Relaxed structures: ScCu2

Hydrostatic pressure was applied to ScCu2. The atoms and the lattice relaxed at each pressure.

ScCu2 (I4/mmm), relaxed in RPBE (SIESTA):
{"group": "I4/mmm", "cell": {"a": 3.328, "c": 8.511}, "sites": [["Cu", "4e", 0, 0, 0.3264], ["Sc", "2a", 0, 0, 0]]}

ScCu2 (I4/mmm), at 5 GPa, relaxed in RPBE (SIESTA):
{"group": "I4/mmm", "cell": {"a": 3.273, "c": 8.398}, "sites": [["Cu", "4e", 0, 0, 0.326], ["Sc", "2a", 0, 0, 0]]}

ScCu2 (I4/mmm), at 10 GPa, relaxed in RPBE (SIESTA):
{"group": "I4/mmm", "cell": {"a": 3.228, "c": 8.305}, "sites": [["Cu", "4e", 0, 0, 0.3259], ["Sc", "2a", 0, 0, 0]]}

ScCu2 (I4/mmm), at 15 GPa, relaxed in PBEsol (VASP):
{"group": "I4/mmm", "cell": {"a": 3.135, "c": 8.019}, "sites": [["Cu", "4e", 0, 0, 0.3253], ["Sc", "2a", 0, 0, 0]]}

ScCu2 (I4/mmm), at 15 GPa, relaxed in RPBE (SIESTA):
{"group": "I4/mmm", "cell": {"a": 3.192, "c": 8.223}, "sites": [["Cu", "4e", 0, 0, 0.3258], ["Sc", "2a", 0, 0, 0]]}
